Computed properties of Li4Zn2PbSn (R-3m)

This crystal was built from Li4Cd2PbSn (R-3m; itself made from Li2CdSn by substitution) by replacing Cd by Zn.

We optimised the atoms and lattice with plane-wave PBE in GPAW, keeping the symmetry. For comparison we relaxed it with the machine-learned potential SevenNet-l3i5.

Computing times, on virtual CPUs of a shared server
Method | k-points | One run
PBE (GPAW) | 9×9×9 | 5.3 min on 6 CPUs
SevenNet-l3i5 | n/a | under 1 s on 1 CPU
One run is the wall time to compute the 8-atom cell from scratch, at fixed geometry with those k-points, plus any analysis of its bands, orbitals and charges, which differs between methods.

A machine-learned potential finds that this structure, once disturbed, distorts and gains at least 24 meV per atom. The density of states is a broadened average over interpolated bands, and can be 20% or more from the value at the Fermi level itself.

data_Li4Zn2PbSn
_symmetry_space_group_name_H-M 'R-3m'
_symmetry_Int_Tables_number 166
_cell_length_a 4.649
_cell_length_b 4.649
_cell_length_c 22.797
_cell_angle_alpha 90
_cell_angle_beta 90
_cell_angle_gamma 120
loop_
_atom_site_label
_atom_site_fract_x
_atom_site_fract_y
_atom_site_fract_z
Li1 0 0 0.3763
Li2 0 0 0.1261
Zn1 0 0 0.248
Sn1 0 0 0.5
Pb1 0 0 0

At 0 K, SevenNet-l3i5 finds almost no stiffness against one strain.

Method | Formation energy (eV/atom) | Volume per atom (Å³) | Density of states at E_F (states/eV per atom)
PBE | −0.238 | 17.78 | 0.32
SevenNet-l3i5 | −0.242 | 17.46 | n/a

It has no band gap in PBE.